Relaxed structures: TaMoN2

The amount of O in TaMoN2 was varied, by putting it in place of one N atom (next to 2 Mo and 4 Ta) in cells of 32, 16 and 8 atoms. In each cell the atoms and the lattice relaxed.

TaMoN2 (Pmm2), relaxed in LDA (GPAW):
{"group": "Pmm2", "cell": {"a": 2.823, "b": 2.867, "c": 4.962}, "sites": [["Mo", "1d", 0.5, 0.5, 0.4961], ["N", "1a", 0, 0, 0.3326], ["N", "1b", 0, 0.5, 0.8366], ["Ta", "1c", 0.5, 0, 0.0015]]}

O substituting for N (next to 2 Mo and 4 Ta) in TaMoN2 (Pmm2), 6.25% O, relaxed in r2SCAN (VASP):
{"group": "Fmm2", "cell": {"a": 11.5, "b": 11.611, "c": 10.097}, "sites": [["Mo", "8d", 0.1246, 0, 0.8725], ["Mo", "8d", 0.1271, 0, 0.3642], ["Mo", "16e", 0.1247, 0.249, 0.3729], ["N", "4a", 0, 0, 0.0421], ["N", "8b", 0.25, 0.25, 0.0456], ["N", "8c", 0, 0.122, 0.2893], ["N", "8c", 0, 0.1262, 0.7915], ["N", "8c", 0, 0.2487, 0.5443], ["N", "8d", 0.2482, 0, 0.5423], ["N", "16e", 0.248, 0.126, 0.7902], ["O", "4a", 0, 0, 0.5614], ["Ta", "16e", 0.125, 0.1249, 0.125], ["Ta", "16e", 0.1263, 0.1264, 0.6278]]}

O substituting for N (next to 2 Mo and 4 Ta) in TaMoN2 (Pmm2), 6.25% O, relaxed in PBE (VASP):
{"group": "Fmm2", "cell": {"a": 11.533, "b": 11.651, "c": 10.14}, "sites": [["Mo", "8d", 0.1245, 0, 0.8728], ["Mo", "8d", 0.1274, 0, 0.3641], ["Mo", "16e", 0.1248, 0.2489, 0.3729], ["N", "4a", 0, 0, 0.0417], ["N", "8b", 0.25, 0.25, 0.0454], ["N", "8c", 0, 0.1217, 0.2894], ["N", "8c", 0, 0.1264, 0.7919], ["N", "8c", 0, 0.2487, 0.5441], ["N", "8d", 0.2483, 0, 0.5421], ["N", "16e", 0.2481, 0.126, 0.7902], ["O", "4a", 0, 0, 0.5627], ["Ta", "16e", 0.125, 0.1249, 0.1249], ["Ta", "16e", 0.1264, 0.1264, 0.6278]]}

O substituting for N (next to 2 Mo and 4 Ta) in TaMoN2 (Pmm2), 12.5% O, relaxed in r2SCAN (VASP):
{"group": "Fmm2", "cell": {"a": 5.796, "b": 11.53, "c": 10.155}, "sites": [["Mo", "8c", 0, 0.125, 0.0124], ["Mo", "8c", 0, 0.1251, 0.5008], ["N", "4a", 0, 0, 0.3317], ["N", "8b", 0.25, 0.25, 0.0861], ["N", "8c", 0, 0.2496, 0.8308], ["N", "8d", 0.246, 0, 0.0855], ["O", "4a", 0, 0, 0.8132], ["Ta", "16e", 0.247, 0.1265, 0.2477]]}

O substituting for N (next to 2 Mo and 4 Ta) in TaMoN2 (Pmm2), 12.5% O, relaxed in PBE (VASP):
{"group": "Fmm2", "cell": {"a": 5.816, "b": 11.567, "c": 10.195}, "sites": [["Mo", "8c", 0, 0.1252, 0.5008], ["Mo", "8c", 0, 0.1255, 0.0123], ["N", "4a", 0, 0, 0.3321], ["N", "8b", 0.25, 0.25, 0.0861], ["N", "8c", 0, 0.2497, 0.831], ["N", "8d", 0.2453, 0, 0.0851], ["O", "4a", 0, 0, 0.8126], ["Ta", "16e", 0.2471, 0.1264, 0.2478]]}

O substituting for N (next to 2 Mo and 4 Ta) in TaMoN2 (Pmm2), 25% O, relaxed in r2SCAN (VASP):
8
Lattice="-2.9157 -2.8865 0 -2.9157 2.8865 0 2.9157 0 -5.0774" pbc="T T T"
O 0 -1.443 -4.4
N 0 1.443 -4.238
Mo -1.483 -1.443 -2.435
Mo -1.433 1.443 -2.435
N -2.916 0.016 -1.666
N 0 -0.016 -1.666
Ta -4.374 0 -0.043
Ta -1.458 0 -0.043

O substituting for N (next to 2 Mo and 4 Ta) in TaMoN2 (Pmm2), 25% O, relaxed in PBE (VASP):
8
Lattice="-2.9221 -2.8987 0 -2.9221 2.8987 0 2.9221 0 -5.111" pbc="T T T"
O 0 -1.449 -4.45
N 0 1.449 -4.262
Mo -1.489 -1.449 -2.447
Mo -1.433 1.449 -2.447
N -2.922 0.021 -1.676
N 0 -0.021 -1.676
Ta -4.383 0 -0.039
Ta -1.461 0 -0.039

O substituting for N (next to 2 Mo and 4 Ta) in TaMoN2 (Pmm2), 25% O, relaxed in LDA (GPAW):
8
Lattice="-2.868 -2.8464 0 -2.868 2.8464 0 2.868 0 -5.0019" pbc="T T T"
O 0 -1.423 -4.335
N 0 1.423 -4.161
Mo -1.457 -1.423 -2.411
Mo -1.411 1.423 -2.411
N -2.868 0.013 -1.646
N 0 -0.013 -1.646
Ta -4.302 0 -0.032
Ta -1.434 0 -0.032
